TaV3Mo4 (Pmmm)

The starting structure is a calculated one from the Alexandria database (agm005996869).

How was it computed?
Structure relaxed by r2SCAN in our DFT code. Relaxed separately: the hybrid HSE06 (our DFT code) and PBEsol (our DFT code).

Computing times, on virtual CPUs of a shared AMD EPYC server
Method | k-points | One run
r2SCAN (our DFT code) | 13×9×5 | 92 s on 1 CPU
PBEsol (our DFT code) | 13×9×5 | 52 s on 1 CPU
MS0 (VASP) | 13×9×5 | not given
r2SCAN+SOC (our DFT code) | 13×9×5 | 1.9 min on 2 CPUs
HISS (our DFT code) | 11×7×4 | 88 s on 6 CPUs
HSE06 (our DFT code) | 11×7×4 | 76 s on 6 CPUs
One run is the wall time to compute the 8-atom cell from scratch, at fixed geometry with those k-points, plus any analysis of its bands, orbitals and charges, which differs between methods.

The resistivity is only the part that phonons cause in a perfect, ordered crystal, by the Boltzmann equation with harmonic phonons and no thermal expansion. In tests, half of 74 compounds measured 1.1 to 2 times r2SCAN's value, or 1.2 to 2.1 times PBEsol's, in part from their defects. A quarter measured more, carbides often several times as much, and a few about a third less than was computed. Spin-orbit coupling is left out, and can matter with Ta: in tests with Ta, W, Re, Ir and Pt, leaving it out put the resistivity 4 to 36% low. The mean over directions is the inverse of the mean conductivity, and is near a polycrystal's value. HSE06 tends to make a metal's bands too wide and its moments too large, so a GGA is often nearer to measurement.

Where are the atoms?
The crystal is orthorhombic (Pmmm). Its primitive cell in POSCAR format:
TaV3Mo4
1.0
3.109 0 0
0 4.4112 0
0 0 8.7042
V Mo Ta
3 4 1
Direct
0 0 0.5
0 0.5 0.2552
0 0.5 0.7448
0.5 0.5 0
0.5 0.5 0.5
0.5 0 0.2602
0.5 0 0.7398
0 0 0

What does the calculation predict?
Formation energy (eV/atom): r2SCAN gives −0.120, HSE06 gives −0.131, PBEsol gives −0.116
Volume per atom (Å³): r2SCAN gives 14.92, HSE06 gives 14.73, PBEsol gives 14.62
Resistivity from phonons at 300 K (mean over directions), in μΩ cm: r2SCAN gives 6.97, PBEsol gives 6.04
Bulk modulus (GPa): PBEsol gives 243

It has no band gap in r2SCAN, and the states at the Fermi level are mainly Mo d and V d. It has none in HISS or HSE06 either.

What is known of its stability?
At 0 K, r2SCAN finds no imaginary vibration in a supercell of 192 atoms.